Relaxed structures: Ti3Co2

In Ti3Co2, one Co atom in 16 (13-fold site) was replaced by Fe, Ni or Ir. All runs used one cell of 40 atoms, in which the atoms and the lattice relaxed.

Ti3Co2 (P4/mmm), spin-polarized, relaxed in PBEsol:
{"group": "P4/mmm", "cell": {"a": 2.944, "c": 15.468}, "sites": [["Co", "2g", 0, 0, 0.0964], ["Co", "2g", 0, 0, 0.283], ["Ti", "1b", 0, 0, 0.5], ["Ti", "1c", 0.5, 0.5, 0], ["Ti", "2h", 0.5, 0.5, 0.1906], ["Ti", "2h", 0.5, 0.5, 0.3798]]}

Fe substituting for Co (13-fold site) in Ti3Co2 (P4/mmm), 1 in 16, spin-polarized, relaxed in PBEsol:
{"group": "I4mm", "cell": {"a": 5.884, "c": 30.984}, "sites": [["Co", "2a", 0, 0, 0.1085], ["Co", "2a", 0, 0, 0.202], ["Co", "2a", 0, 0, 0.298], ["Co", "2a", 0, 0, 0.6085], ["Co", "2a", 0, 0, 0.7018], ["Co", "2a", 0, 0, 0.798], ["Co", "2a", 0, 0, 0.8915], ["Co", "4b", 0, 0.5, 0.1085], ["Co", "4b", 0, 0.5, 0.2019], ["Co", "4b", 0, 0.5, 0.298], ["Co", "4b", 0, 0.5, 0.3916], ["Fe", "2a", 0, 0, 0.3917], ["Ti", "2a", 0, 0, 0.4999], ["Ti", "2a", 0, 0, 0], ["Ti", "4b", 0, 0.5, 0.0001], ["Ti", "8c", 0.2491, 0.2491, 0.4397], ["Ti", "8c", 0.2491, 0.2491, 0.3452], ["Ti", "8c", 0.2498, 0.2498, 0.75], ["Ti", "8c", 0.2499, 0.2499, 0.0602], ["Ti", "8c", 0.25, 0.25, 0.1549]]}

Fe substituting for Co (13-fold site) in Ti3Co2 (P4/mmm), 1 in 16, spin-polarized, relaxed in r2SCAN (doubtful):
{"group": "I4mm", "cell": {"a": 5.97, "c": 31.539}, "sites": [["Co", "2a", 0, 0, 0.1084], ["Co", "2a", 0, 0, 0.2026], ["Co", "2a", 0, 0, 0.2974], ["Co", "2a", 0, 0, 0.6085], ["Co", "2a", 0, 0, 0.7026], ["Co", "2a", 0, 0, 0.7975], ["Co", "2a", 0, 0, 0.8916], ["Co", "4b", 0, 0.5, 0.1085], ["Co", "4b", 0, 0.5, 0.2026], ["Co", "4b", 0, 0.5, 0.2975], ["Co", "4b", 0, 0.5, 0.3916], ["Fe", "2a", 0, 0, 0.3913], ["Ti", "2a", 0, 0, 0.4998], ["Ti", "2a", 0, 0, 0.9998], ["Ti", "4b", 0, 0.5, 0.4999], ["Ti", "8c", 0.2486, 0.2486, 0.3453], ["Ti", "8c", 0.2488, 0.2488, 0.4393], ["Ti", "8c", 0.2498, 0.2498, 0.7502], ["Ti", "8c", 0.2499, 0.2499, 0.0602], ["Ti", "8c", 0.25, 0.25, 0.1551]]}

Ni substituting for Co (13-fold site) in Ti3Co2 (P4/mmm), 1 in 16, spin-polarized, relaxed in PBEsol:
{"group": "I4mm", "cell": {"a": 5.892, "c": 30.962}, "sites": [["Co", "2a", 0, 0, 0.1086], ["Co", "2a", 0, 0, 0.2017], ["Co", "2a", 0, 0, 0.2981], ["Co", "2a", 0, 0, 0.6087], ["Co", "2a", 0, 0, 0.7019], ["Co", "2a", 0, 0, 0.7979], ["Co", "2a", 0, 0, 0.8913], ["Co", "4b", 0, 0.5, 0.1085], ["Co", "4b", 0, 0.5, 0.2018], ["Co", "4b", 0, 0.5, 0.298], ["Co", "4b", 0, 0.5, 0.3913], ["Ni", "2a", 0, 0, 0.3916], ["Ti", "2a", 0, 0, 0.0003], ["Ti", "2a", 0, 0, 0.5003], ["Ti", "4b", 0, 0.5, 0.0002], ["Ti", "8c", 0.2485, 0.2485, 0.9401], ["Ti", "8c", 0.2489, 0.2489, 0.845], ["Ti", "8c", 0.2498, 0.2498, 0.2499], ["Ti", "8c", 0.2499, 0.2499, 0.5603], ["Ti", "8c", 0.25, 0.25, 0.6548]]}

Ni substituting for Co (13-fold site) in Ti3Co2 (P4/mmm), 1 in 16, spin-polarized, relaxed in r2SCAN (doubtful):
{"group": "I4mm", "cell": {"a": 5.963, "c": 31.664}, "sites": [["Co", "2a", 0, 0, 0.1087], ["Co", "2a", 0, 0, 0.2025], ["Co", "2a", 0, 0, 0.2975], ["Co", "2a", 0, 0, 0.6087], ["Co", "2a", 0, 0, 0.7028], ["Co", "2a", 0, 0, 0.7969], ["Co", "2a", 0, 0, 0.8916], ["Co", "4b", 0, 0.5, 0.1088], ["Co", "4b", 0, 0.5, 0.2027], ["Co", "4b", 0, 0.5, 0.2973], ["Co", "4b", 0, 0.5, 0.3914], ["Ni", "2a", 0, 0, 0.3893], ["Ti", "2a", 0, 0, 0.0001], ["Ti", "2a", 0, 0, 0.5007], ["Ti", "4b", 0, 0.5, 0], ["Ti", "8c", 0.249, 0.249, 0.8447], ["Ti", "8c", 0.2495, 0.2495, 0.9398], ["Ti", "8c", 0.2498, 0.2498, 0.25], ["Ti", "8c", 0.2499, 0.2499, 0.6552], ["Ti", "8c", 0.25, 0.25, 0.0606]]}

Ir substituting for Co (13-fold site) in Ti3Co2 (P4/mmm), 1 in 16, spin-polarized, relaxed in PBEsol:
{"group": "I4mm", "cell": {"a": 5.906, "c": 31.022}, "sites": [["Co", "2a", 0, 0, 0.1085], ["Co", "2a", 0, 0, 0.2013], ["Co", "2a", 0, 0, 0.2974], ["Co", "2a", 0, 0, 0.6091], ["Co", "2a", 0, 0, 0.7013], ["Co", "2a", 0, 0, 0.7962], ["Co", "2a", 0, 0, 0.8915], ["Co", "4b", 0, 0.5, 0.1089], ["Co", "4b", 0, 0.5, 0.2014], ["Co", "4b", 0, 0.5, 0.2972], ["Co", "4b", 0, 0.5, 0.3916], ["Ir", "2a", 0, 0, 0.3927], ["Ti", "2a", 0, 0, 0.0022], ["Ti", "2a", 0, 0, 0.5002], ["Ti", "4b", 0, 0.5, 0.0011], ["Ti", "8c", 0.2455, 0.2455, 0.9414], ["Ti", "8c", 0.2466, 0.2466, 0.8439], ["Ti", "8c", 0.2494, 0.2494, 0.5608], ["Ti", "8c", 0.2495, 0.2495, 0.2491], ["Ti", "8c", 0.2499, 0.2499, 0.1546]]}

Ir substituting for Co (13-fold site) in Ti3Co2 (P4/mmm), 1 in 16, spin-polarized, relaxed in r2SCAN (doubtful):
{"group": "I4mm", "cell": {"a": 5.979, "c": 31.671}, "sites": [["Co", "2a", 0, 0, 0.1084], ["Co", "2a", 0, 0, 0.2023], ["Co", "2a", 0, 0, 0.2971], ["Co", "2a", 0, 0, 0.6088], ["Co", "2a", 0, 0, 0.7024], ["Co", "2a", 0, 0, 0.7965], ["Co", "2a", 0, 0, 0.8913], ["Co", "4b", 0, 0.5, 0.1086], ["Co", "4b", 0, 0.5, 0.2023], ["Co", "4b", 0, 0.5, 0.2971], ["Co", "4b", 0, 0.5, 0.3915], ["Ir", "2a", 0, 0, 0.3919], ["Ti", "2a", 0, 0, 0.0013], ["Ti", "2a", 0, 0, 0.4998], ["Ti", "4b", 0, 0.5, 0.0005], ["Ti", "8c", 0.2462, 0.2462, 0.9406], ["Ti", "8c", 0.2472, 0.2472, 0.844], ["Ti", "8c", 0.2493, 0.2493, 0.5607], ["Ti", "8c", 0.2497, 0.2497, 0.2496], ["Ti", "8c", 0.25, 0.25, 0.1551]]}
